Relaxed structures: Ga2SbAs

Shear strain was applied to Ga2SbAs between [110] and [001]. The strain is the decrease of the right angle between them, in hundredths of a radian. Indices refer to the conventional cell of the ordered crystal (P-4m2). On the cubic axes of the simpler crystal in which As and Sb aren't told apart, [001] is of the type <100> and [110] is of the type <100>. Only the atoms relaxed in the strained cells.

Ga2SbAs (P-4m2), +1.12% shear strain between [110] and [001], relaxed in PBE (VASP):
{"group": "C2", "cell": {"a": 5.989, "b": 5.989, "c": 5.983, "beta": 90.64}, "sites": [["As", "2b", 0, 0.0001, 0.5], ["Ga", "4c", 0.2495, 0.2492, 0.2669], ["Sb", "2a", 0, 0.5014, 0]]}

Ga2SbAs (P-4m2), +2.25% shear strain between [110] and [001], relaxed in PBE (VASP):
{"group": "C2", "cell": {"a": 5.99, "b": 5.989, "c": 5.984, "beta": 91.29}, "sites": [["As", "2a", 0, 0.5003, 0], ["Ga", "4c", 0.2489, 0.7484, 0.7669], ["Sb", "2b", 0, 0.0029, 0.5]]}

Ga2SbAs (P-4m2), +3.38% shear strain between [110] and [001], relaxed in PBE (VASP):
{"group": "C2", "cell": {"a": 5.99, "b": 5.989, "c": 5.984, "beta": 91.94}, "sites": [["As", "2a", 0, 0.5004, 0], ["Ga", "4c", 0.2484, 0.7477, 0.7669], ["Sb", "2b", 0, 0.0043, 0.5]]}
